Relaxed structures: Cu3SbS4

A uniaxial stress strained Cu3SbS4 along [100]. Positive strain is tensile. The atoms and the rest of the lattice relaxed, so that the only stress is the imposed one.

Cu3SbS4 (I-42m), relaxed in r2SCAN+D3(BJ)+SOC (our DFT code):
{"group": "I-42m", "cell": {"a": 5.337, "c": 10.674}, "sites": [["Cu", "2a", 0, 0, 0], ["Cu", "4d", 0, 0.5, 0.25], ["S", "8i", 0.238, 0.238, 0.8682], ["Sb", "2b", 0, 0, 0.5]]}

Cu3SbS4 (I-42m), relaxed in AM05 (SIESTA):
{"group": "I-42m", "cell": {"a": 5.375, "c": 10.747}, "sites": [["Cu", "2a", 0, 0, 0], ["Cu", "4d", 0, 0.5, 0.25], ["S", "8i", 0.2329, 0.2329, 0.8662], ["Sb", "2b", 0, 0, 0.5]]}

Cu3SbS4 (I-42m), -2% uniaxial strain along [100], relaxed in r2SCAN (our DFT code):
{"group": "I222", "cell": {"a": 5.264, "b": 5.413, "c": 10.827}, "sites": [["Cu", "2a", 0, 0, 0], ["Cu", "4j", 0, 0.5, 0.2506], ["S", "8k", 0.2374, 0.2388, 0.8685], ["Sb", "2c", 0, 0, 0.5]]}

Cu3SbS4 (I-42m), -2% uniaxial strain along [100], relaxed in PBEsol (our DFT code):
{"group": "I222", "cell": {"a": 5.232, "b": 5.381, "c": 10.724}, "sites": [["Cu", "2a", 0, 0, 0], ["Cu", "4j", 0, 0.5, 0.2502], ["S", "8k", 0.2323, 0.2335, 0.8664], ["Sb", "2c", 0, 0, 0.5]]}

Cu3SbS4 (I-42m), -2% uniaxial strain along [100], relaxed in r2SCAN+D3(BJ)+SOC (our DFT code):
{"group": "I222", "cell": {"a": 5.23, "b": 5.38, "c": 10.759}, "sites": [["Cu", "2a", 0, 0, 0], ["Cu", "4j", 0, 0.5, 0.2509], ["S", "8k", 0.2369, 0.2387, 0.8684], ["Sb", "2c", 0, 0, 0.5]]}

Cu3SbS4 (I-42m), -2% uniaxial strain along [100], relaxed in HSE06 (our DFT code):
{"group": "I222", "cell": {"a": 5.297, "b": 5.447, "c": 10.876}, "sites": [["Cu", "2a", 0, 0, 0], ["Cu", "4j", 0, 0.5, 0.2513], ["S", "8k", 0.2447, 0.2469, 0.8715], ["Sb", "2c", 0, 0, 0.5]]}

Cu3SbS4 (I-42m), -1% uniaxial strain along [100], relaxed in r2SCAN (our DFT code):
{"group": "I222", "cell": {"a": 5.317, "b": 5.391, "c": 10.784}, "sites": [["Cu", "2a", 0, 0, 0], ["Cu", "4j", 0, 0.5, 0.2503], ["S", "8k", 0.2378, 0.2385, 0.8685], ["Sb", "2c", 0, 0, 0.5]]}

Cu3SbS4 (I-42m), -1% uniaxial strain along [100], relaxed in PBEsol (our DFT code):
{"group": "I222", "cell": {"a": 5.286, "b": 5.36, "c": 10.679}, "sites": [["Cu", "2a", 0, 0, 0], ["Cu", "4j", 0, 0.5, 0.2501], ["S", "8k", 0.2327, 0.2333, 0.8663], ["Sb", "2c", 0, 0, 0.5]]}

Cu3SbS4 (I-42m), -1% uniaxial strain along [100], relaxed in r2SCAN+D3(BJ)+SOC (our DFT code):
{"group": "I222", "cell": {"a": 5.283, "b": 5.358, "c": 10.716}, "sites": [["Cu", "2a", 0, 0, 0], ["Cu", "4j", 0, 0.5, 0.2505], ["S", "8k", 0.2375, 0.2384, 0.8683], ["Sb", "2c", 0, 0, 0.5]]}

Cu3SbS4 (I-42m), -1% uniaxial strain along [100], relaxed in HSE06 (our DFT code):
{"group": "I222", "cell": {"a": 5.351, "b": 5.426, "c": 10.835}, "sites": [["Cu", "2a", 0, 0, 0], ["Cu", "4j", 0, 0.5, 0.2506], ["S", "8k", 0.2455, 0.2465, 0.8714], ["Sb", "2c", 0, 0, 0.5]]}

Cu3SbS4 (I-42m), +1% uniaxial strain along [100], relaxed in r2SCAN (our DFT code):
{"group": "I222", "cell": {"a": 5.349, "b": 5.425, "c": 10.701}, "sites": [["Cu", "2a", 0, 0, 0], ["Cu", "4j", 0, 0.5, 0.2504], ["S", "8k", 0.238, 0.2388, 0.1317], ["Sb", "2c", 0, 0, 0.5]]}

Cu3SbS4 (I-42m), +1% uniaxial strain along [100], relaxed in PBEsol (our DFT code):
{"group": "I222", "cell": {"a": 5.318, "b": 5.393, "c": 10.592}, "sites": [["Cu", "2a", 0, 0, 0], ["Cu", "4j", 0, 0.5, 0.2502], ["S", "8k", 0.2327, 0.2334, 0.1339], ["Sb", "2c", 0, 0, 0.5]]}

Cu3SbS4 (I-42m), +1% uniaxial strain along [100], relaxed in r2SCAN+D3(BJ)+SOC (our DFT code):
{"group": "I222", "cell": {"a": 5.316, "b": 5.39, "c": 10.632}, "sites": [["Cu", "2a", 0, 0, 0], ["Cu", "4j", 0, 0.5, 0.2505], ["S", "8k", 0.2376, 0.2385, 0.1318], ["Sb", "2c", 0, 0, 0.5]]}

Cu3SbS4 (I-42m), +1% uniaxial strain along [100], relaxed in HSE06 (our DFT code):
{"group": "I222", "cell": {"a": 5.385, "b": 5.459, "c": 10.755}, "sites": [["Cu", "2a", 0, 0, 0], ["Cu", "4j", 0, 0.5, 0.2507], ["S", "8k", 0.2459, 0.2471, 0.1287], ["Sb", "2c", 0, 0, 0.5]]}

Cu3SbS4 (I-42m), +2% uniaxial strain along [100], relaxed in r2SCAN (our DFT code):
{"group": "I222", "cell": {"a": 5.329, "b": 5.478, "c": 10.659}, "sites": [["Cu", "2a", 0, 0, 0], ["Cu", "4j", 0, 0.5, 0.2508], ["S", "8k", 0.2376, 0.2392, 0.1318], ["Sb", "2c", 0, 0, 0.5]]}

Cu3SbS4 (I-42m), +2% uniaxial strain along [100], relaxed in PBEsol (our DFT code):
{"group": "I222", "cell": {"a": 5.298, "b": 5.446, "c": 10.549}, "sites": [["Cu", "2a", 0, 0, 0], ["Cu", "4j", 0, 0.5, 0.2505], ["S", "8k", 0.2324, 0.2338, 0.134], ["Sb", "2c", 0, 0, 0.5]]}

Cu3SbS4 (I-42m), +2% uniaxial strain along [100], relaxed in r2SCAN+D3(BJ)+SOC (our DFT code):
{"group": "I222", "cell": {"a": 5.296, "b": 5.443, "c": 10.591}, "sites": [["Cu", "2a", 0, 0, 0], ["Cu", "4j", 0, 0.5, 0.251], ["S", "8k", 0.2373, 0.2391, 0.1319], ["Sb", "2c", 0, 0, 0.5]]}

Cu3SbS4 (I-42m), +2% uniaxial strain along [100], relaxed in HSE06 (our DFT code):
{"group": "I222", "cell": {"a": 5.365, "b": 5.513, "c": 10.715}, "sites": [["Cu", "2a", 0, 0, 0], ["Cu", "4j", 0, 0.5, 0.2514], ["S", "8k", 0.2456, 0.2479, 0.1288], ["Sb", "2c", 0, 0, 0.5]]}

Cu3SbS4 (I-42m), +2% uniaxial strain along [100], relaxed in AM05 (SIESTA):
{"group": "I222", "cell": {"a": 5.333, "b": 5.483, "c": 10.664}, "sites": [["Cu", "2a", 0, 0, 0], ["Cu", "4j", 0, 0.5, 0.2511], ["S", "8k", 0.232, 0.2342, 0.134], ["Sb", "2c", 0, 0, 0.5]]}

Cu3SbS4 (I-42m), +2% uniaxial strain along [100], other dimensions held, relaxed in r2SCAN (our DFT code):
{"group": "I222", "cell": {"a": 5.371, "b": 5.478, "c": 10.742}, "sites": [["Cu", "2a", 0, 0, 0], ["Cu", "4j", 0, 0.5, 0.2506], ["S", "8k", 0.2381, 0.2393, 0.1316], ["Sb", "2c", 0, 0, 0.5]]}

Cu3SbS4 (I-42m), +2% uniaxial strain along [100], other dimensions held, relaxed in PBEsol (our DFT code):
{"group": "I222", "cell": {"a": 5.339, "b": 5.446, "c": 10.635}, "sites": [["Cu", "2a", 0, 0, 0], ["Cu", "4j", 0, 0.5, 0.2503], ["S", "8k", 0.2327, 0.2337, 0.1339], ["Sb", "2c", 0, 0, 0.5]]}

Cu3SbS4 (I-42m), +2% uniaxial strain along [100], other dimensions held, relaxed in r2SCAN+D3(BJ)+SOC (our DFT code):
{"group": "I222", "cell": {"a": 5.337, "b": 5.443, "c": 10.675}, "sites": [["Cu", "2a", 0, 0, 0], ["Cu", "4j", 0, 0.5, 0.2507], ["S", "8k", 0.2378, 0.239, 0.1318], ["Sb", "2c", 0, 0, 0.5]]}

Cu3SbS4 (I-42m), +2% uniaxial strain along [100], other dimensions held, relaxed in HSE06 (our DFT code):
{"group": "I222", "cell": {"a": 5.405, "b": 5.513, "c": 10.796}, "sites": [["Cu", "2a", 0, 0, 0], ["Cu", "4j", 0, 0.5, 0.2509], ["S", "8k", 0.2466, 0.2482, 0.1285], ["Sb", "2c", 0, 0, 0.5]]}
